Relaxed structures: CaAg

Films of CaAg with (001) faces were cut to different thicknesses. Each has the bulk's composition, and bare surfaces. The in-plane lattice was held at the bulk's, and all atoms relaxed.

The (001) surface of CaAg (Cmcm), 4.6 Å film, relaxed in r2SCAN (VASP):
4
Lattice="5.9946 -0.0078 0 -1.4095 3.8694 0 0 0 15.2855" pbc="T T F"
Ca 3.144 3.337 6.497
Ag 0.175 2.255 6.616
Ag 4.41 1.606 8.669
Ca 1.441 0.525 8.788

The (001) surface of CaAg (Cmcm), 4.6 Å film, relaxed in PBEsol (GPAW):
4
Lattice="5.9211 0.0052 0 -1.384 3.7993 0 0 0 15.2855" pbc="T T F"
Ca 3.116 3.287 6.501
Ag 0.185 2.219 6.621
Ag 4.352 1.585 8.665
Ca 1.421 0.518 8.785

The (001) surface of CaAg (Cmcm), 9.1 Å film, relaxed in r2SCAN (VASP):
8
Lattice="5.9946 -0.0078 0 -1.4095 3.8694 0 0 0 19.8564" pbc="T T F"
Ca 3.163 3.344 6.518
Ag 0.175 2.255 6.56
Ag 4.518 1.646 8.744
Ca 1.512 0.551 8.806
Ag 0.067 2.216 11.112
Ca 3.073 3.311 11.051
Ca 1.422 0.518 13.339
Ag 4.41 1.606 13.297

The (001) surface of CaAg (Cmcm), 9.1 Å film, relaxed in PBEsol (GPAW):
8
Lattice="5.9211 0.0052 0 -1.384 3.7993 0 0 0 19.8564" pbc="T T F"
Ca 3.133 3.293 6.542
Ag 0.185 2.219 6.58
Ca 1.499 0.546 8.812
Ag 4.469 1.628 8.754
Ca 3.039 3.259 11.045
Ag 0.068 2.176 11.102
Ca 1.404 0.511 13.315
Ag 4.352 1.585 13.277

The (001) surface of CaAg (Cmcm), 13.7 Å film, relaxed in r2SCAN (VASP):
12
Lattice="5.9946 -0.0078 0 -1.4095 3.8694 0 0 0 24.4274" pbc="T T F"
Ag 0.138 2.242 6.495
Ca 3.136 3.334 6.46
Ca 1.497 0.545 8.738
Ag 4.494 1.637 8.695
Ca 3.087 3.316 11.033
Ag 0.059 2.213 11.051
Ca 1.498 0.546 13.394
Ag 4.526 1.649 13.377
Ag 0.091 2.225 15.733
Ca 3.088 3.316 15.69
Ag 4.447 1.62 17.932
Ca 1.449 0.528 17.967

The (001) surface of CaAg (Cmcm), 13.7 Å film, relaxed in PBEsol (GPAW):
12
Lattice="5.9211 0.0052 0 -1.384 3.7993 0 0 0 24.4274" pbc="T T F"
Ag 0.152 2.207 6.539
Ca 3.109 3.284 6.508
Ag 4.448 1.62 8.727
Ca 1.486 0.541 8.767
Ca 3.053 3.264 11.045
Ag 0.063 2.175 11.061
Ca 1.484 0.541 13.383
Ag 4.474 1.63 13.367
Ag 0.089 2.184 15.7
Ca 3.051 3.263 15.661
Ca 1.428 0.52 17.92
Ag 4.385 1.597 17.888

The (001) surface of CaAg (Cmcm), 18.3 Å film, relaxed in r2SCAN (VASP):
16
Lattice="5.9946 -0.0078 0 -1.4095 3.8694 0 0 0 28.9984" pbc="T T F"
Ca 3.132 3.333 6.424
Ag 0.137 2.241 6.452
Ca 1.499 0.546 8.697
Ag 4.494 1.637 8.651
Ag 0.063 2.214 10.995
Ca 3.09 3.317 10.99
Ca 1.499 0.546 13.335
Ag 4.522 1.647 13.328
Ag 0.063 2.215 15.671
Ca 3.086 3.315 15.663
Ca 1.495 0.545 18.008
Ag 4.522 1.647 18.003
Ag 0.091 2.225 20.347
Ca 3.086 3.316 20.301
Ag 4.448 1.62 22.546
Ca 1.453 0.529 22.574

The (001) surface of CaAg (Cmcm), 18.3 Å film, relaxed in PBEsol (GPAW):
16
Lattice="5.9211 0.0052 0 -1.384 3.7993 0 0 0 28.9984" pbc="T T F"
Ag 0.147 2.205 6.511
Ca 3.103 3.282 6.486
Ca 1.484 0.541 8.743
Ag 4.444 1.619 8.699
Ag 0.065 2.175 11.024
Ca 3.055 3.264 11.019
Ca 1.484 0.541 13.344
Ag 4.469 1.628 13.337
Ag 0.068 2.176 15.661
Ca 3.053 3.264 15.654
Ca 1.482 0.54 17.979
Ag 4.472 1.629 17.974
Ag 0.093 2.186 20.299
Ca 3.053 3.264 20.256
Ca 1.435 0.523 22.512
Ag 4.39 1.599 22.487
